Relaxed structures: Ca2MnI6

Sheets with different numbers of (0001) layers were taken from layered Ca2MnI6, stacked as in the bulk. Each sheet stands free in vacuum, and its atoms and in-plane lattice relaxed.

Ca2MnI6 (P-31m), spin-polarized, relaxed in rVV10:
{"group": "P-31m", "cell": {"a": 7.574, "c": 6.883}, "sites": [["Ca", "2c", "1/3", "2/3", 0], ["I", "6k", 0, 0.3153, 0.2544], ["Mn", "1a", 0, 0, 0]]}

A sheet of Ca2MnI6 (P-31m), 1 layer, spin-polarized, relaxed in r2SCAN+rVV10:
9
Lattice="7.5512 0 0 -3.7756 6.5395 0 0 0 16.5018" pbc="T T F"
I 5.181 0 6.52
I 1.185 2.053 6.52
I -2.591 4.487 6.52
Mn 0 0 8.251
Ca 3.776 2.18 8.251
Ca 0 4.36 8.251
I 2.37 0 9.982
I -1.185 2.053 9.982
I 2.591 4.487 9.982

A sheet of Ca2MnI6 (P-31m), 1 layer, spin-polarized, relaxed in rVV10:
9
Lattice="7.5721 0 0 -3.786 6.5576 0 0 0 16.5018" pbc="T T F"
I 5.193 0 6.496
I 1.19 2.061 6.496
I -2.596 4.497 6.496
Mn 0 0 8.251
Ca 3.786 2.186 8.251
Ca 0 4.372 8.251
I 2.38 0 10.006
I -1.19 2.061 10.006
I 2.596 4.497 10.006

A sheet of Ca2MnI6 (P-31m), 2 layers, spin-polarized, relaxed in r2SCAN+rVV10:
18
Lattice="7.5469 0 0 -3.7734 6.5358 0 0 0 23.3848" pbc="T T F"
I 5.181 0 6.474
I 1.183 2.049 6.474
I -2.591 4.487 6.474
Mn 0 0 8.211
Ca 3.773 2.179 8.201
Ca 0 4.357 8.201
I 2.377 0 9.936
I -1.189 2.059 9.936
I 2.585 4.477 9.936
I 5.17 0 13.449
I 1.189 2.059 13.449
I -2.585 4.477 13.449
Mn 0 0 15.174
Ca 3.773 2.179 15.184
Ca 0 4.357 15.184
I 2.366 0 16.911
I -1.183 2.049 16.911
I 2.591 4.487 16.911

A sheet of Ca2MnI6 (P-31m), 2 layers, spin-polarized, relaxed in rVV10:
18
Lattice="7.572 0 0 -3.786 6.5575 0 0 0 23.3848" pbc="T T F"
I 5.198 0 6.488
I 1.187 2.056 6.488
I -2.599 4.502 6.488
Ca 3.786 2.186 8.234
Ca 0 4.372 8.234
Mn 0 0 8.255
I 2.393 0 9.995
I -1.196 2.072 9.995
I 2.59 4.485 9.995
I 5.179 0 13.389
I 1.196 2.072 13.389
I -2.59 4.485 13.389
Mn 0 0 15.13
Ca 3.786 2.186 15.151
Ca 0 4.372 15.151
I 2.374 0 16.897
I -1.187 2.056 16.897
I 2.599 4.502 16.897
